Relaxed structures: NbMoRuC

In NbMoRuC, every Mo atom was replaced by V, Zr or Ta. Each began in the structure of NbMoRuC, and the atoms and the lattice relaxed within its symmetry.

NbVRuC (P-6m2), relaxed in PBEsol:
{"group": "P-6m2", "cell": {"a": 2.94, "c": 13.175}, "sites": [["C", "2g", 0, 0, 0.2652], ["Nb", "2h", "1/3", "2/3", 0.164], ["Ru", "1d", "1/3", "2/3", 0.5], ["Ru", "1e", "2/3", "1/3", 0], ["V", "2i", "2/3", "1/3", 0.3465]]}

NbTaRuC (P-6m2), relaxed in PBEsol:
{"group": "P-6m2", "cell": {"a": 3.044, "c": 13.491}, "sites": [["C", "2g", 0, 0, 0.2508], ["Nb", "2h", "1/3", "2/3", 0.1564], ["Ru", "1d", "1/3", "2/3", 0.5], ["Ru", "1e", "2/3", "1/3", 0], ["Ta", "2i", "2/3", "1/3", 0.344]]}

NbZrRuC (P-6m2), held on the lattice of NbMoRuC, relaxed in r2SCAN:
{"group": "P-6m2", "cell": {"a": 3.026, "c": 13.436}, "sites": [["C", "2g", 0, 0, 0.2429], ["Nb", "2h", "1/3", "2/3", 0.1513], ["Ru", "1d", "1/3", "2/3", 0.5], ["Ru", "1e", "2/3", "1/3", 0], ["Zr", "2i", "2/3", "1/3", 0.3463]]}

NbZrRuC (P-6m2), held on the lattice of NbMoRuC, relaxed in PBEsol:
{"group": "P-6m2", "cell": {"a": 3.003, "c": 13.384}, "sites": [["C", "2g", 0, 0, 0.2432], ["Nb", "2h", "1/3", "2/3", 0.1517], ["Ru", "1d", "1/3", "2/3", 0.5], ["Ru", "1e", "2/3", "1/3", 0], ["Zr", "2i", "2/3", "1/3", 0.346]]}
